Relaxed structures: HgFeAl4S8

In HgFeAl4S8, every S atom was replaced by O or Se. Each began in the structure of HgFeAl4S8, and the atoms and the lattice relaxed within its symmetry.

HgFeAl4Se8 (F-43m), held on the lattice of HgFeAl4S8, spin-polarized, relaxed in PBEsol (VASP):
{"group": "F-43m", "cell": {"a": 10.108}, "sites": [["Al", "16e", 0.127, 0.127, 0.127], ["Fe", "4b", 0, 0, 0.5], ["Hg", "4d", 0.25, 0.25, 0.75], ["Se", "16e", 0.1115, 0.1115, 0.8885], ["Se", "16e", 0.1302, 0.1302, 0.3698]]}
